Relaxed structures from a DFT study of interstitial B in CdSe (P63mc)

They can include metastable forms and reference structures, such as a clean host or a free molecule. Learned potentials proposed many of the starting structures, and made any amorphous part.

A periodic cell (BCd24Se24, charge +3), relaxed in r2SCAN+rVV10:
49
Lattice="8.6326 0 -7.0431 -4.3163 7.476 -7.0431 4.3163 7.476 7.0431" pbc="T T T"
B 4.347 7.496 -11.561
Se 6.476 8.716 -7.863
Se 4.287 4.942 -7.832
Se 2.121 8.711 -7.841
Cd 2.141 6.214 -7.062
Cd 6.436 6.223 -7.076
Cd 4.298 9.94 -7.091
Se 4.41 9.992 -4.453
Se 6.957 13.98 -4.451
Se 8.664 2.006 -4.435
Se 4.209 2.597 -4.434
Se 6.46 6.214 -4.437
Se 2.132 6.299 -4.426
Se -2.561 6.514 -4.435
Se 8.66 9.828 -4.43
Se 0.203 10.079 -4.436
Cd 2.135 1.287 -3.504
Cd 4.293 5.065 -3.513
Cd 2.28 8.749 -3.495
Cd 6.48 8.689 -3.499
Cd -1.793 8.942 -3.352
Cd 6.184 1.43 -3.342
Cd 0.395 4.777 -3.313
Cd 8.642 5.431 -3.332
Cd 8.68 12.124 -3.335
Cd 3.929 12.243 -3.324
Se 2.163 1.255 -0.881
Se 4.293 4.975 -0.897
Se 2.151 8.699 -0.883
Se 6.438 8.695 -0.885
Se 10.729 8.704 -0.904
Se -0.013 12.408 -0.891
Se -0.026 4.95 -0.777
Se 8.623 4.979 -0.794
Se 4.285 12.441 -0.781
Cd -0.046 2.414 -0.111
Cd 10.818 6.224 -0.111
Cd 2.1 13.717 -0.11
Cd 4.278 2.518 -0.004
Cd 2.163 6.224 -0.028
Cd 6.417 6.221 -0.027
Cd 0.024 9.94 -0.004
Cd 4.296 9.909 -0.003
Cd 8.579 9.898 -0.007
Se 2.205 6.173 2.611
Se 6.529 6.314 2.609
Se 4.284 9.97 2.632
Cd 4.394 5.064 3.53
Cd 2.201 8.655 3.513

A periodic cell (BCd24Se24, charge +1), relaxed in r2SCAN+rVV10:
49
Lattice="8.6326 0 -7.0431 -4.3163 7.476 -7.0431 4.3163 7.476 7.0431" pbc="T T T"
Cd 4.402 5.014 -10.577
Cd 1.962 8.608 -10.191
Cd 6.672 8.567 -10.198
Se 4.327 9.915 -10.068
Se 4.311 4.963 -7.934
Se 6.568 8.489 -7.584
Se 1.904 8.668 -7.582
Cd 4.288 9.913 -7.051
Cd 6.586 5.905 -6.994
Cd 2.093 6.093 -7
Cd 8.577 2.407 -5.472
Se 4.441 2.421 -4.523
Se -2.14 6.314 -4.51
Se 2.186 6.146 -4.366
Se 6.552 6.093 -4.36
Se 4.335 9.935 -4.389
Se -0.099 9.957 -4.358
Se 8.689 9.989 -4.374
Se 6.562 13.783 -4.37
Cd -0.041 4.884 -3.766
Cd 2.127 8.693 -3.633
Cd 6.527 8.651 -3.642
Cd 4.374 12.467 -3.633
Cd 4.351 4.883 -3.54
Cd 8.69 5.136 -3.174
Se 1.745 1.437 -1.107
Se -0.037 4.467 -1.105
Se 11.173 8.89 -1.141
Se 2.094 8.55 -0.97
Se 6.579 8.701 -0.978
Se 4.218 12.494 -0.973
Se 4.327 4.911 -0.897
Se -0.042 12.417 -0.893
B -0.034 2.434 -0.573
Se 8.738 5.126 -0.555
Cd 4.291 9.906 -0.327
Cd 2.05 6.007 -0.165
Cd 8.801 9.912 -0.163
Cd 2.057 13.815 -0.143
Cd 6.422 6.258 0.022
Cd 10.948 6.44 0.035
Cd 0.07 9.933 0.036
Cd 3.974 2.471 0.051
Se 4.338 9.92 2.319
Se 2.089 6.11 2.513
Se 6.456 6.204 2.659
Cd 2.245 8.644 3.237
Cd 6.49 8.764 3.274
Cd 4.28 4.995 3.506

A periodic cell (BCd24Se24, charge -1), relaxed in r2SCAN+rVV10:
49
Lattice="8.6326 0 -7.0431 -4.3163 7.476 -7.0431 4.3163 7.476 7.0431" pbc="T T T"
Cd 2.634 8.8 -10.625
Se 6.458 8.744 -8.018
Se 4.289 4.967 -7.936
Se 2.157 8.677 -7.94
Cd 4.269 10.001 -7.114
Cd 4.326 2.511 -6.963
Cd 2.143 6.224 -7.028
Cd 6.412 6.273 -7.049
Cd 0.033 9.911 -6.977
Cd 6.434 13.668 -6.981
Se -2.161 6.113 -4.467
Se 4.459 10.112 -4.456
Se 4.501 2.476 -4.359
Se 2.145 6.239 -4.382
Se 6.152 6.573 -4.443
Se 8.745 10.016 -4.435
Se 0.395 9.992 -4.334
Se 6.424 13.77 -4.349
B 8.336 2.914 -4.15
Cd 2.312 1.266 -3.666
Cd 8.079 5.021 -3.583
Cd -1.697 8.499 -3.56
Cd 4.279 4.942 -3.502
Cd 0.018 4.977 -3.51
Cd 2.494 8.697 -3.454
Cd 8.56 12.49 -3.537
Cd 4.243 12.554 -3.52
Cd 6.582 8.946 -3.431
Se 2.263 1.191 -1.043
Se -0.069 4.997 -0.877
Se 8.6 5.038 -0.893
Se -0.046 12.441 -0.877
Se 4.309 12.424 -0.872
Se 4.26 4.94 -0.84
Se 2.185 8.631 -0.825
Se 6.493 8.716 -0.81
Se 10.776 8.701 -0.844
Cd 0.04 2.412 -0.228
Cd 2.135 13.698 -0.079
Cd 6.434 6.18 0.026
Cd 0.001 9.927 -0.048
Cd 4.299 9.942 0.036
Cd 2.112 6.13 0.16
Se 1.417 2.804 1.997
Se 6.361 6.234 2.657
Se 4.385 9.964 2.675
Se 1.96 6.256 2.771
Cd 4.144 4.992 3.505
Cd 2.231 8.711 3.539

A periodic cell (BCd24Se24, atomic moments summing to 0.6 μB), relaxed in r2SCAN+rVV10:
49
Lattice="8.6326 0 -7.0431 -4.3163 7.476 -7.0431 4.3163 7.476 7.0431" pbc="T T T"
Cd 4.287 5.05 -10.566
Se 4.304 4.985 -7.928
Se 2.129 8.685 -7.896
Se 6.445 8.731 -7.937
Cd 4.291 2.509 -7.028
Cd 2.139 6.205 -7.04
Cd 6.44 6.231 -7.036
Cd 0.002 9.941 -6.994
Cd 4.251 9.959 -7.049
Cd 8.62 9.95 -7.046
Cd 6.498 13.7 -6.946
Se -2.141 6.179 -4.466
Se 4.374 2.51 -4.41
Se 2.193 6.264 -4.4
Se 6.405 6.35 -4.401
Se 8.685 10.037 -4.405
Se 4.437 10.052 -4.41
Se 0.28 9.981 -4.348
Se 6.491 13.864 -4.327
B 8.298 2.818 -4.081
Cd 0.046 5.002 -3.578
Cd 6.665 1.464 -3.5
Cd 4.32 4.981 -3.521
Cd -1.749 8.54 -3.457
Cd 2.398 8.72 -3.454
Cd 6.556 8.812 -3.483
Cd 4.359 12.536 -3.533
Cd 8.44 5.029 -3.385
Se 2.253 1.19 -1.038
Se 4.271 4.95 -0.864
Se -0.039 5.023 -0.937
Se 10.725 8.683 -0.895
Se -0.033 12.443 -0.872
Se 4.312 12.426 -0.885
Se 8.636 5.013 -0.76
Se 2.148 8.666 -0.826
Se 6.464 8.705 -0.848
Cd 0 2.433 -0.464
Cd 2.146 13.692 -0.074
Cd 6.416 6.204 0.015
Cd 4.292 9.945 0.011
Cd 2.126 6.168 0.083
Se 1.24 2.775 1.942
Se 6.446 6.184 2.647
Se 2.064 6.245 2.715
Se 4.354 9.968 2.658
Cd 6.553 8.694 3.373
Cd 4.244 5.004 3.523
Cd 2.178 8.728 3.488

A periodic cell (BCd24Se24, charge +2, atomic moments summing to 0.6 μB), relaxed in r2SCAN+rVV10:
49
Lattice="8.6326 0 -7.0431 -4.3163 7.476 -7.0431 4.3163 7.476 7.0431" pbc="T T T"
Cd 4.384 5.008 -10.576
Se 4.347 9.943 -10.265
Cd 1.992 8.608 -10.226
Se 4.282 4.961 -7.939
Se 6.535 8.507 -7.631
Se 1.947 8.671 -7.624
Cd 6.51 5.943 -6.989
Cd 2.09 6.11 -6.977
Cd 4.287 9.9 -7.035
Cd 6.613 13.816 -6.997
Cd 8.592 2.434 -5.648
Se 4.444 2.441 -4.495
Se -2.149 6.3 -4.485
Se 6.54 6.124 -4.367
Se 4.334 9.943 -4.381
Se -0.069 9.953 -4.368
Se 6.553 13.773 -4.372
Se 2.191 6.166 -4.345
Se 8.681 9.977 -4.341
Cd -0.026 4.916 -3.785
Cd 2.145 8.708 -3.6
Cd 6.507 8.667 -3.606
Cd 4.381 12.459 -3.603
Cd 4.356 4.907 -3.535
Cd 8.668 5.175 -3.195
Cd -1.94 8.577 -3.19
Se 1.743 1.423 -1.061
Se -0.035 4.465 -1.058
Se 11.168 8.886 -1.077
Se 4.333 4.919 -0.897
Se 2.084 8.563 -0.941
Se 6.559 8.678 -0.945
Se -0.045 12.381 -0.891
Se 4.231 12.481 -0.944
B -0.027 2.426 -0.814
Se 8.706 5.078 -0.586
Cd 4.285 9.901 -0.285
Cd 2.104 6.045 -0.121
Cd 8.725 9.943 -0.117
Cd 2.054 13.726 -0.105
Cd 4.055 2.496 0.054
Cd 6.423 6.239 0.057
Cd 0.041 9.906 0.069
Se 4.35 9.934 2.381
Se 2.108 6.119 2.547
Se 6.465 6.2 2.694
Cd 2.24 8.652 3.225
Cd 6.512 8.753 3.251
Cd 4.292 4.978 3.514

A periodic cell (BCd24Se24, atomic moments summing to 0.6 μB), relaxed in r2SCAN+rVV10:
49
Lattice="8.6326 0 -7.0431 -4.3163 7.476 -7.0431 4.3163 7.476 7.0431" pbc="T T T"
Cd 6.425 8.782 -10.601
Se 4.944 4.154 -8.622
Se 6.384 8.815 -7.969
Se 2.044 8.783 -7.866
B 4.337 5.522 -7.505
Cd -2.109 6.312 -7.108
Cd 8.513 2.606 -7.044
Cd 2.319 6.282 -6.966
Cd 4.219 10.005 -7.041
Cd 6.468 13.599 -7.017
Cd 6.316 6.442 -6.807
Se 8.588 9.895 -4.573
Se -2.158 6.313 -4.464
Se 4.293 2.616 -4.354
Se 8.592 2.575 -4.393
Se 4.299 10.032 -4.391
Se 6.381 13.831 -4.374
Se 2.033 6.293 -4.308
Se -0.022 10.041 -4.341
Se 6.484 6.325 -4.19
Cd 8.56 12.482 -4.067
Cd 2.136 1.341 -3.493
Cd 8.663 5.038 -3.46
Cd 4.24 5.14 -3.486
Cd 2.154 8.787 -3.502
Cd 10.745 8.789 -3.489
Cd 4.283 12.494 -3.464
Cd 6.456 1.374 -3.445
Cd -0.099 5.066 -3.352
Cd 6.457 8.851 -3.435
Se 2.052 1.343 -0.855
Se 2.212 8.741 -0.863
Se 4.237 5.001 -0.84
Se 8.56 5.029 -0.824
Se 10.813 8.586 -0.842
Se 6.33 8.746 -0.799
Se 0.043 12.461 -0.84
Se 4.396 12.568 -0.837
Se -0.137 5.14 -0.725
Cd -0.011 9.91 -0.163
Cd 6.373 6.238 0.044
Cd 2.103 6.256 0.039
Cd 4.214 2.53 0.062
Cd 8.587 9.622 0.13
Cd 4.239 10.121 0.102
Se 2.155 6.297 2.684
Se 6.465 6.314 2.691
Se 4.268 10.071 2.738
Cd 4.31 5.062 3.555

A periodic cell (BCd48Se48, charge +3), relaxed in r2SCAN+rVV10:
97
Lattice="0 0 14.0861 12.9489 7.476 0 0 14.9521 0" pbc="T T T"
B 0.014 14.958 2.527
Se 0.012 1.984 2.594
Se 2.228 6.17 2.608
Se 6.521 6.315 2.606
Se 0.018 9.794 2.591
Se 4.246 9.967 2.608
Se 8.488 10.065 2.59
Se 10.758 13.643 2.612
Se 6.457 13.789 2.61
Se 1.727 13.969 2.593
Se 8.73 17.434 2.61
Se 4.487 17.541 2.592
Se 11.247 21.443 2.594
Cd 4.408 5.045 3.581
Cd 2.187 8.637 3.581
Cd 6.402 8.767 3.576
Cd 8.576 12.52 3.579
Cd 10.8 16.113 3.576
Cd 6.57 16.239 3.579
Cd 2.505 1.447 3.721
Cd 0.02 5.409 3.688
Cd 10.468 8.918 3.717
Cd 0.015 12.082 3.718
Cd 4.694 12.259 3.691
Cd 8.282 19.73 3.684
Se 0.001 4.972 6.218
Se 4.34 4.996 6.196
Se 2.162 8.694 6.195
Se 6.457 8.73 6.192
Se 4.308 12.465 6.22
Se 8.616 12.465 6.193
Se 6.499 16.203 6.193
Se 10.795 16.174 6.192
Se 8.644 19.939 6.219
Se 10.761 8.741 6.264
Se 0.002 12.42 6.265
Se 2.2 16.219 6.265
Cd 0.004 2.481 7.078
Cd 2.18 6.214 7.104
Cd 6.478 6.253 7.105
Cd 0.003 9.894 7.11
Cd 4.3 9.952 7.095
Cd 8.572 9.998 7.114
Cd 2.151 13.712 7.08
Cd 6.48 13.725 7.098
Cd 10.768 13.695 7.095
Cd 8.656 17.428 7.096
Cd 4.389 17.481 7.114
Cd 10.799 21.185 7.078
Se 0.006 2.496 9.703
Se 2.158 6.209 9.724
Se 6.508 6.237 9.724
Se 0.006 9.941 9.724
Se 4.308 9.986 9.718
Se 8.616 9.985 9.727
Se 2.17 13.704 9.705
Se 6.462 13.711 9.721
Se 10.804 13.688 9.719
Se 4.35 17.457 9.727
Se 8.654 17.459 9.719
Se 10.792 21.178 9.703
Cd 10.782 8.729 10.508
Cd 0.006 12.443 10.509
Cd 2.18 16.209 10.51
Cd 0.003 4.975 10.605
Cd 4.34 5.001 10.555
Cd 2.172 8.703 10.555
Cd 6.458 8.731 10.556
Cd 4.318 12.466 10.603
Cd 8.627 12.481 10.562
Cd 6.507 16.201 10.562
Cd 10.79 16.178 10.56
Cd 8.65 19.937 10.61
Se 4.335 4.991 13.2
Se 2.161 8.703 13.198
Se 6.464 8.725 13.201
Se 10.76 8.741 13.173
Se 0.005 12.416 13.174
Se 8.628 12.467 13.205
Se 2.201 16.218 13.175
Se 6.491 16.197 13.205
Se 10.793 16.179 13.203
Se 0.005 4.967 13.264
Se 4.305 12.464 13.262
Se 8.656 19.938 13.266
Cd 0.006 2.453 13.92
Cd 2.131 13.723 13.92
Cd 10.831 21.2 13.923
Cd 2.182 6.224 14.032
Cd 6.476 6.241 14.03
Cd 0.003 9.932 14.022
Cd 4.307 9.95 14.03
Cd 8.606 9.98 14.022
Cd 6.484 13.713 14.035
Cd 10.78 13.701 14.036
Cd 8.644 17.424 14.035
Cd 4.352 17.461 14.024

A periodic cell (BCd48Se48, charge +1), relaxed in r2SCAN+rVV10:
97
Lattice="0 0 14.0861 12.9489 7.476 0 0 14.9521 0" pbc="T T T"
Cd 6.497 6.247 0.051
Cd 6.43 13.727 0.054
Cd 12.942 17.4 0.055
Cd 12.933 9.957 1.557
Se 4.239 2.473 2.6
Se 2.108 6.178 2.603
Se 10.814 6.321 2.601
Se 4.325 9.98 2.611
Se 8.719 9.954 2.599
Se 10.861 13.644 2.604
Se 2.138 13.797 2.601
Se 8.646 17.443 2.607
Se 6.474 6.229 2.684
Se 0.004 9.983 2.688
Se 6.487 13.712 2.687
Cd 4.294 4.968 3.505
Cd 2.182 8.695 3.47
Cd 6.504 8.761 3.469
Cd 0 12.505 3.507
Cd 4.279 12.477 3.472
Cd 8.668 12.452 3.508
Cd 6.457 16.243 3.471
Cd 10.786 16.156 3.477
Cd 8.681 19.94 3.468
Cd 0.015 5.211 3.863
Cd 10.598 8.62 3.864
Cd 2.357 16.093 3.866
Se 0.009 2.498 3.984
Se 2.168 8.738 6.125
Se 6.447 8.722 6.123
Se 4.325 12.44 6.126
Se 6.496 16.208 6.127
Se 10.767 16.21 6.131
Se 8.625 19.909 6.124
Se 4.311 4.992 6.152
Se 0.006 12.454 6.154
Se 8.62 12.457 6.153
Se 10.661 8.647 6.472
Se 12.944 12.61 6.471
Se 2.284 16.121 6.474
Cd -0.001 2.493 6.941
Cd 6.492 6.234 7.004
Cd 4.313 9.968 7.039
Cd 6.456 13.723 7.01
Cd 12.941 17.421 7.004
Cd 2.252 6.313 7.137
Cd 8.505 10.009 7.125
Cd 2.182 13.576 7.14
Cd 10.679 13.778 7.129
Cd 8.629 17.444 7.067
Cd 4.434 17.499 7.121
Cd 10.776 21.048 7.12
Se 0.002 2.495 9.564
Se 6.483 6.238 9.663
Se 0.003 9.959 9.664
Se 4.317 9.968 9.705
Se 6.47 13.714 9.668
Se 8.633 17.444 9.722
Se 2.213 6.272 9.767
Se 8.567 10 9.755
Se 2.167 13.64 9.769
Se 10.743 13.747 9.764
Se 4.377 17.469 9.755
Se 10.784 21.119 9.755
Cd 0.005 4.991 10.347
Cd 10.781 8.725 10.325
Cd 2.161 16.196 10.344
Cd 4.357 5 10.615
Cd 8.59 4.977 10.613
Cd 6.439 8.693 10.619
Cd 2.15 8.772 10.623
Cd 4.366 12.443 10.616
Cd 8.602 12.487 10.619
Cd 6.502 16.168 10.622
Cd 10.807 16.243 10.62
Cd 12.945 19.893 10.619
Se 1.764 1.459 13.008
Se 11.162 8.944 12.992
Se 12.944 12.013 13.011
Se 4.33 4.992 13.255
Se 8.699 5.051 13.26
Se 2.136 8.623 13.266
Se 6.566 8.754 13.264
Se 4.23 12.527 13.261
Se 8.6 12.471 13.258
Se 10.805 16.089 13.265
Se 6.37 16.234 13.267
Se 12.929 19.906 13.259
B 12.939 9.962 13.519
Cd 4.107 2.482 14.021
Cd 2.049 6.059 14.026
Cd 10.868 6.413 14.018
Cd 8.83 9.96 14.02
Cd 10.888 13.53 14.024
Cd 2.048 13.871 14.022
Cd 4.314 9.97 14.05
Cd 8.629 17.444 14.05

A periodic cell (BCd48Se48, atomic moments summing to 0.6 μB), relaxed in r2SCAN+rVV10:
97
Lattice="0 0 14.0861 12.9489 7.476 0 0 14.9521 0" pbc="T T T"
Cd 6.469 6.219 0.007
Cd 0.032 9.968 0.005
Cd 8.617 9.97 0.046
Cd 4.36 17.407 0.025
Cd 2.122 6.184 0.093
Cd 10.802 21.165 0.062
Se 1.19 2.742 1.916
Se 6.421 6.231 2.647
Se 0.062 10.03 2.645
Se 4.349 9.961 2.611
Se 2.171 13.643 2.606
Se 6.47 13.733 2.621
Se 10.697 13.822 2.623
Se 8.753 17.553 2.625
Se 2.024 6.254 2.73
Se 10.776 6.381 2.691
Se 8.608 9.937 2.673
Se 4.574 17.44 2.668
B 12.592 10.293 2.955
Cd 4.216 4.997 3.463
Cd 8.626 5.084 3.524
Cd 2.202 8.749 3.524
Cd 10.935 8.936 3.546
Cd 4.349 12.428 3.494
Cd 8.604 12.438 3.466
Cd 6.723 16.194 3.543
Cd 10.868 16.287 3.543
Cd 12.882 19.996 3.505
Cd 6.459 8.7 3.558
Cd 2.548 16.019 3.584
Cd 12.716 12.502 3.673
Se 4.323 4.999 6.12
Se 4.337 12.472 6.135
Se 8.654 12.462 6.125
Se 12.945 19.933 6.147
Se 2.137 1.276 6.157
Se 8.622 4.984 6.169
Se 6.46 8.718 6.196
Se 10.764 8.699 6.203
Se 2.17 8.755 6.173
Se 6.511 16.188 6.171
Se 10.807 16.221 6.183
Se 0.014 5.033 6.3
Cd 4.342 2.514 6.971
Cd 8.622 9.983 7.019
Cd 2.161 13.704 6.975
Cd 6.507 13.69 7.022
Cd 10.789 21.16 7.04
Cd 6.468 6.219 7.06
Cd 2.221 6.272 7.053
Cd 0.015 9.98 7.074
Cd 4.316 9.994 7.054
Cd 12.883 9.985 7.06
Cd 10.762 13.738 7.069
Cd 8.647 17.456 7.069
Se 4.386 2.533 9.616
Se 2.166 13.642 9.615
Se 0.032 2.489 9.713
Se 6.47 6.218 9.705
Se 2.206 6.253 9.693
Se 0.029 9.972 9.713
Se 4.336 9.967 9.696
Se 8.635 9.984 9.663
Se 6.484 13.711 9.666
Se 10.76 13.726 9.703
Se 8.667 17.462 9.707
Se 10.801 21.169 9.685
Cd 2.26 16.151 10.359
Cd 0.013 5.036 10.473
Cd 6.498 8.717 10.548
Cd 10.781 8.716 10.511
Cd 4.336 12.462 10.546
Cd 6.502 16.203 10.535
Cd 4.318 4.979 10.623
Cd 8.639 5.002 10.587
Cd 2.186 8.73 10.602
Cd 0.002 12.467 10.584
Cd 8.619 12.455 10.574
Cd 10.817 16.214 10.587
Se 2.318 16.119 13
Se -0.001 4.997 13.123
Se 8.644 4.991 13.229
Se 2.17 8.676 13.241
Se 6.497 8.701 13.19
Se 10.742 8.684 13.174
Se 4.343 12.434 13.187
Se 8.641 12.44 13.214
Se 0.007 12.469 13.225
Se 6.517 16.191 13.178
Se 10.827 16.191 13.221
Se 4.291 4.961 13.264
Cd 0.055 2.397 13.539
Cd 4.336 9.939 14.049
Cd 2.189 13.704 14.043
Cd 6.487 13.705 14.063
Cd 10.803 13.686 14.071
Cd 8.662 17.439 14.071

A periodic cell (BCd48Se48, charge +2, atomic moments summing to 0.6 μB), relaxed in r2SCAN+rVV10:
97
Lattice="0 0 14.0861 12.9489 7.476 0 0 14.9521 0" pbc="T T T"
Cd 6.505 6.238 0.065
Cd 6.423 13.738 0.066
Cd 12.924 17.392 0.065
Cd 12.909 9.948 1.401
Se 4.255 2.49 2.633
Se 2.122 6.188 2.612
Se 10.822 6.303 2.634
Se 4.324 9.98 2.615
Se 8.703 9.964 2.611
Se 10.836 13.655 2.635
Se 2.136 13.776 2.613
Se 8.641 17.45 2.63
Se 6.475 6.232 2.695
Se 0.003 9.981 2.694
Se 6.485 13.715 2.694
Cd 4.304 4.99 3.54
Cd 2.184 8.707 3.479
Cd 6.494 8.758 3.48
Cd 0.012 12.484 3.545
Cd 4.289 12.47 3.482
Cd 8.646 12.454 3.545
Cd 6.47 16.236 3.497
Cd 10.782 16.177 3.498
Cd 8.669 19.941 3.495
Se 0.003 2.503 3.821
Cd 0.016 5.232 3.844
Cd 10.583 8.617 3.847
Cd 2.364 16.085 3.839
Se 2.154 8.734 6.131
Se 6.444 8.716 6.131
Se 4.313 12.444 6.133
Se 6.475 16.216 6.145
Se 10.756 16.195 6.147
Se 8.627 19.913 6.143
Se 4.304 4.987 6.178
Se 8.615 12.455 6.183
Se 12.94 19.929 6.184
Se 0 5.099 6.445
Se 10.673 8.675 6.448
Se 2.239 16.124 6.441
Cd 12.938 9.967 6.942
Cd 6.487 6.228 7.01
Cd 4.303 9.965 7.033
Cd 6.445 13.726 7.011
Cd 12.925 17.413 7.007
Cd 2.243 6.313 7.136
Cd 8.492 10.004 7.135
Cd 2.171 13.574 7.14
Cd 10.694 13.761 7.129
Cd 8.62 17.441 7.07
Cd 4.393 17.484 7.121
Cd 10.765 21.076 7.122
Se 0.004 2.496 9.6
Se 6.493 6.24 9.666
Se 4.317 9.972 9.694
Se 6.462 13.725 9.667
Se 8.634 17.446 9.725
Se 12.947 17.425 9.663
Se 2.206 6.274 9.776
Se 8.574 9.992 9.774
Se 2.171 13.65 9.78
Se 10.746 13.746 9.77
Se 4.373 17.467 9.764
Se 10.784 21.124 9.763
Cd 0.001 5.001 10.332
Cd 10.781 8.716 10.315
Cd 2.174 16.198 10.333
Cd 4.364 5.01 10.588
Cd 8.592 4.974 10.619
Cd 6.432 8.694 10.609
Cd 2.154 8.78 10.611
Cd 0 12.408 10.589
Cd 4.37 12.443 10.608
Cd 8.591 12.491 10.591
Cd 6.51 16.174 10.625
Cd 10.802 16.246 10.625
Se 1.753 1.465 13.075
Se 11.165 8.943 13.062
Se 12.935 12.004 13.073
Se 4.344 4.997 13.232
Se 8.579 12.481 13.234
Se 12.927 19.887 13.233
Se 8.696 5.042 13.263
Se 2.121 8.638 13.255
Se 6.54 8.735 13.254
B 12.934 9.962 13.284
Se 4.247 12.52 13.253
Se 10.792 16.095 13.267
Se 6.37 16.234 13.267
Cd 2.121 6.108 14.048
Cd 8.729 9.999 14.045
Cd 2.053 13.775 14.049
Cd 4.166 2.525 14.076
Cd 10.872 6.323 14.074
Cd 4.302 9.966 14.059
Cd 10.808 13.564 14.077
Cd 8.62 17.441 14.078

A periodic cell (BCd24Se24, charge +3), relaxed in r2SCAN+rVV10:
49
Lattice="8.6326 0 -7.0431 -4.3163 7.476 -7.0431 4.3163 7.476 7.0431" pbc="T T T"
Cd 4.463 5.02 -10.534
Cd 6.165 8.529 -10.39
Se 4.338 4.962 -7.923
Se 2.169 8.669 -7.921
Se 6.467 8.699 -7.831
Cd 8.586 2.473 -7.055
Cd 4.283 9.97 -7.143
Cd 2.212 6.203 -7.039
Cd 6.478 6.175 -7.031
B 2.211 11.235 -4.489
Se 4.38 2.411 -4.424
Se 8.715 2.579 -4.42
Se 2.191 6.074 -4.422
Se -2.035 6.247 -4.448
Se 6.431 6.234 -4.395
Se 8.595 10.047 -4.417
Se 0.502 10.235 -4.424
Se 3.934 10.246 -4.415
Se 6.696 13.818 -4.437
Cd 6.579 1.323 -3.504
Cd 0.016 4.934 -3.476
Cd 4.363 4.892 -3.512
Cd 8.608 5.033 -3.496
Cd 10.761 8.822 -3.511
Cd 2.192 1.612 -3.325
Cd 2.236 8.353 -3.307
Cd 6.809 8.549 -3.327
Cd 4.715 12.685 -3.334
Se -0.018 4.951 -0.865
Se 4.282 4.966 -0.881
Se 8.659 4.983 -0.87
Se 10.777 8.719 -0.894
Se 2.168 1.232 -0.774
Se 2.147 8.685 -0.766
Se 6.46 8.689 -0.775
Se 4.349 12.441 -0.803
Se -0.019 12.453 -0.797
Cd 4.366 2.485 -0.092
Cd 6.461 6.156 -0.102
Cd 2.125 6.16 0.004
Cd 10.769 6.263 -0.004
Cd -0.008 9.958 -0.015
Cd 4.301 9.956 -0.001
Cd 8.648 9.967 -0.02
Cd 2.166 13.663 -0.046
Se 6.524 5.743 2.629
Se 2.052 6.346 2.62
Se 4.326 9.932 2.633
Cd 4.022 5.172 3.703

A periodic cell (BCd48Se48, charge +3), relaxed in r2SCAN+rVV10:
97
Lattice="0 0 14.0861 12.9489 7.476 0 0 14.9521 0" pbc="T T T"
Cd 6.455 6.214 0.049
Cd 0.017 9.967 0.036
Cd 4.311 9.974 0.03
Cd 2.161 13.692 0.036
Cd 10.819 13.684 0.049
Cd 2.167 6.151 0.086
Cd 10.726 6.255 0.093
Cd 8.644 9.991 0.056
Cd 12.929 9.959 0.052
Cd 6.546 13.745 0.091
Cd 4.335 17.423 0.077
Cd 8.637 17.455 0.051
Se 0.017 2.471 2.684
Se 2.168 6.202 2.701
Se 6.47 6.246 2.679
Se 10.774 6.245 2.706
Se 0.006 9.965 2.669
Se 4.336 9.97 2.662
Se 8.625 9.972 2.684
Se 2.17 13.71 2.669
Se 6.517 13.722 2.704
Se 10.819 13.721 2.679
Se 4.317 17.418 2.699
Se 8.675 17.446 2.68
Cd 4.339 4.965 3.524
Cd 8.613 4.983 3.521
Cd 2.171 8.713 3.47
Cd 10.789 8.746 3.531
Cd 12.946 12.436 3.527
Cd 4.343 12.469 3.474
Cd 8.676 12.459 3.523
Cd 6.51 16.223 3.519
Cd 12.947 19.942 3.478
Cd 6.477 8.728 3.563
Cd 2.158 16.181 3.576
Cd 10.815 16.197 3.573
Se 2.161 8.682 6.129
Se 4.352 12.473 6.132
Se 12.925 19.952 6.136
Se 4.322 4.965 6.163
Se 8.617 4.976 6.162
Se 6.468 8.726 6.216
Se 10.784 8.72 6.168
Se 12.944 12.439 6.167
Se 8.651 12.458 6.162
Se 2.166 16.178 6.227
Se 6.493 16.203 6.159
Se 10.816 16.198 6.226
Cd 0.042 9.988 6.891
Cd 4.289 9.981 6.881
Cd 2.166 13.666 6.887
Cd 2.159 6.195 6.974
Cd 6.47 6.214 6.99
Cd 10.764 6.23 6.98
Cd 8.646 9.976 6.993
Cd 12.939 9.958 6.995
Cd 6.506 13.718 6.976
Cd 10.799 13.687 7.005
Cd 4.342 17.439 6.996
Cd 8.636 17.444 6.995
Se 2.178 6.056 9.628
Se 10.649 6.32 9.63
Se 8.62 10.047 9.65
Se 0.457 10.227 9.646
Se 3.883 10.228 9.64
B 2.171 11.217 9.575
Se 2.169 13.195 9.645
Se 6.643 13.805 9.629
Se 6.398 6.222 9.651
Se 12.915 9.9 9.653
Se 10.884 13.691 9.656
Se 4.387 17.38 9.652
Se 8.688 17.529 9.652
Cd 0.014 4.895 10.607
Cd 4.337 4.892 10.623
Cd 8.557 5.03 10.616
Cd 10.733 8.773 10.62
Cd 8.719 12.5 10.617
Cd 6.57 16.261 10.62
Cd 2.178 1.676 10.735
Cd 6.867 8.508 10.736
Cd 10.443 15.987 10.728
Cd 2.17 8.342 10.759
Cd 4.666 12.66 10.762
Cd 12.627 20.131 10.767
Se 4.318 4.949 13.244
Se 0.01 4.958 13.231
Se 8.615 4.987 13.238
Se 10.775 8.722 13.242
Se 8.655 12.471 13.24
Se 6.494 16.206 13.242
Se 2.163 8.67 13.311
Se 6.471 8.725 13.267
Se 4.364 12.486 13.311
Se 2.159 16.184 13.268
Se 10.807 16.197 13.265
Se 12.913 19.952 13.316
